Computed properties of K4Mg4Sb3P (I4mm)

K4Mg4Sb3P was derived from KMgSb (P4/nmm) by replacing 25% of the Sb by P in an ordered pattern.

We optimised the atoms and lattice with plane-wave PBEsol in VASP, keeping the symmetry. For comparison we relaxed it with the machine-learned potential PET-OMAD-S.

Computing times, on virtual CPUs of a shared Intel Xeon server
Method | k-points | One run
PBEsol (VASP) | 4×4×4 | 2.1 min on 1 CPU
PET-OMAD-S | n/a | under 1 s on 1 CPU
One run is the wall time to compute the 12-atom cell from scratch, at fixed geometry with those k-points, plus any analysis of its bands, orbitals and charges, which differs between methods.

The formation energy's elemental references include orthorhombic P. The thermal expansion is from quasi-harmonic theory to first order, for the perfect crystal. Against 85 measured crystals, PBEsol's mean coefficient was typically 8% off in insulators and 12% in metals, mostly too low, and one time in ten a quarter off or more. The phonons were computed in supercells, with k-meshes of their own. The learned potential's expansion is only a rough guide: typically 10% off PBEsol's, and at times a third or more.

The crystal is tetragonal (I4mm). Its primitive cell in fractional coordinates:
a, b, c = 6.647, 6.647, 9.355 Å; α, β, γ = 110.81°, 110.81°, 90°
Mg 0.9944 0.9944 0.0064
Mg 0.512 0.512 0.0064
Mg 0.9944 0.512 0.0064
Mg 0.512 0.9944 0.0064
K 0.0712 0.0712 0.6423
K 0.5751 0.5751 0.6503
K 0.4254 0.9254 0.3508
K 0.9254 0.4254 0.3508
P 0.8376 0.8376 0.1752
Sb 0.3546 0.3546 0.2091
Sb 0.6489 0.1489 0.7979
Sb 0.1489 0.6489 0.7979

At 0 K, PBEsol finds no imaginary vibration at the zone centre. Its PBEsol energy of mixing from KMgSb and KMgP in the P4/nmm structure is +14 meV/atom.

Property | PBEsol | PET-OMAD-S
Band gap (eV) | 1.27 | n/a
Formation energy (eV/atom) | −0.594 | n/a
Volume per atom (Å³) | 29.78 | 29.61
Mean linear thermal expansion coefficient at 300 K (10⁻⁶/K) | 22.1 | 23.9

In PBEsol the gap is nearly direct in this ordered cell; the valence edge is mainly Sb p.